Tetragonal Hf3ScGe4Sb4 from first principles

This crystal was modelled from HfGeSb (P4/nmm) by replacing 25% of the Hf by Sc in an ordered pattern.

How was it computed?
Structure relaxed by r2SCAN in the program VASP. Relaxed separately: PBEsol (VASP) and the machine-learned potential PET-OMAD-S.

Computing times, on virtual CPUs of a shared Intel Xeon server
Method | k-points | One run
r2SCAN (VASP) | 6×6×6 | 2.4 min on 6 CPUs
PBEsol (VASP) | 6×6×6 | 3.5 min on 2 CPUs
TM (VASP) | 6×6×6 | 7 min on 2 CPUs
PET-OMAD-S | n/a | under 1 s on 1 CPU
One run is the wall time to compute the 12-atom cell from scratch, at fixed geometry with those k-points, plus any analysis of its bands, orbitals and charges, which differs between methods.

In a related crystal, the density of states within 0.4 eV of E_F still moved on a denser k-mesh. The density of states is a broadened average over interpolated bands, and can be 20% or more from the value at the Fermi level itself.

What does the calculation predict?
Method | Formation energy (eV/atom) | Volume per atom (Å³) | Bulk modulus (GPa) | Density of states within 0.4 eV of E_F (states/eV per atom)
r2SCAN | −0.526 | 20.81 | n/a | 0.37
PBEsol | −0.568 | 20.31 | n/a | 0.39
PET-OMAD-S | −0.574 | 20.35 | 97 | n/a

It has no band gap in r2SCAN.

What is known of its stability?
At 0 K, PET-OMAD-S finds no imaginary vibration in a supercell of 48 atoms.

Where are the atoms?
The crystal is tetragonal (I4mm). Its primitive cell in extended XYZ format, in Å:
12
Lattice="-3.8001 3.8001 0 -3.8001 -3.8001 0 3.8001 0 8.6481" pbc="T T T"
Ge 3.791 0 8.633
Ge 0.009 0 8.633
Ge 1.9 -1.891 8.633
Ge 1.9 1.891 8.633
Sb 1.9 0 5.298
Sb -1.9 0 5.308
Sb -3.8 -1.9 3.385
Sb -3.8 1.9 3.385
Sc -5.7 0 2.141
Hf -1.9 0 2.146
Hf 0 1.9 6.496
Hf 0 -1.9 6.496